Relaxed structures: Ca4Bi2O

In Ca4Bi2O, every Ca atom was replaced by Mg, Zn, Cd or Pb. Each began in the structure of Ca4Bi2O, and the atoms and the lattice relaxed within its symmetry.

Ca4Bi2O (I4/mmm), relaxed in r2SCAN (VASP):
{"group": "I4/mmm", "cell": {"a": 4.743, "c": 16.524}, "sites": [["Bi", "4e", 0, 0, 0.3596], ["Ca", "4c", 0, 0.5, 0], ["Ca", "4e", 0, 0, 0.1633], ["O", "2a", 0, 0, 0]]}

Mg4Bi2O (I4/mmm), relaxed in r2SCAN (VASP):
{"group": "I4/mmm", "cell": {"a": 4.396, "c": 14.606}, "sites": [["Bi", "4e", 0, 0, 0.3532], ["Mg", "4c", 0, 0.5, 0], ["Mg", "4e", 0, 0, 0.1499], ["O", "2a", 0, 0, 0]]}

Mg4Bi2O (I4/mmm), relaxed in PBEsol (VASP):
{"group": "I4/mmm", "cell": {"a": 4.396, "c": 14.604}, "sites": [["Bi", "4e", 0, 0, 0.3526], ["Mg", "4c", 0, 0.5, 0], ["Mg", "4e", 0, 0, 0.1499], ["O", "2a", 0, 0, 0]]}

Zn4Bi2O (I4/mmm), unstable to distortion according to a learned potential, relaxed in PBEsol (VASP):
{"group": "I4/mmm", "cell": {"a": 4.467, "c": 13.439}, "sites": [["Bi", "4e", 0, 0, 0.3537], ["O", "2a", 0, 0, 0], ["Zn", "4c", 0, 0.5, 0], ["Zn", "4e", 0, 0, 0.1508]]}

Cd4Bi2O (I4/mmm), unstable to distortion according to a learned potential, relaxed in r2SCAN (VASP):
{"group": "I4/mmm", "cell": {"a": 4.786, "c": 14.652}, "sites": [["Bi", "4e", 0, 0, 0.3573], ["Cd", "4c", 0, 0.5, 0], ["Cd", "4e", 0, 0, 0.1588], ["O", "2a", 0, 0, 0]]}

Cd4Bi2O (I4/mmm), unstable to distortion according to a learned potential, relaxed in PBEsol (VASP):
{"group": "I4/mmm", "cell": {"a": 4.689, "c": 14.802}, "sites": [["Bi", "4e", 0, 0, 0.3551], ["Cd", "4c", 0, 0.5, 0], ["Cd", "4e", 0, 0, 0.1586], ["O", "2a", 0, 0, 0]]}

Pb4Bi2O (I4/mmm), unstable to distortion according to a learned potential, relaxed in PBEsol (VASP):
{"group": "I4/mmm", "cell": {"a": 4.916, "c": 16.511}, "sites": [["Bi", "4e", 0, 0, 0.3579], ["O", "2a", 0, 0, 0], ["Pb", "4c", 0, 0.5, 0], ["Pb", "4e", 0, 0, 0.1611]]}

Cd4Bi2O (I4/mmm), held on the lattice of Ca4Bi2O, relaxed in r2SCAN (VASP):
{"group": "I4/mmm", "cell": {"a": 4.745, "c": 16.518}, "sites": [["Bi", "4e", 0, 0, 0.3543], ["Cd", "4c", 0, 0.5, 0], ["Cd", "4e", 0, 0, 0.1566], ["O", "2a", 0, 0, 0]]}

Cd4Bi2O (I4/mmm), held on the lattice of Ca4Bi2O, relaxed in PBEsol (VASP):
{"group": "I4/mmm", "cell": {"a": 4.7, "c": 16.357}, "sites": [["Bi", "4e", 0, 0, 0.352], ["Cd", "4c", 0, 0.5, 0], ["Cd", "4e", 0, 0, 0.1563], ["O", "2a", 0, 0, 0]]}
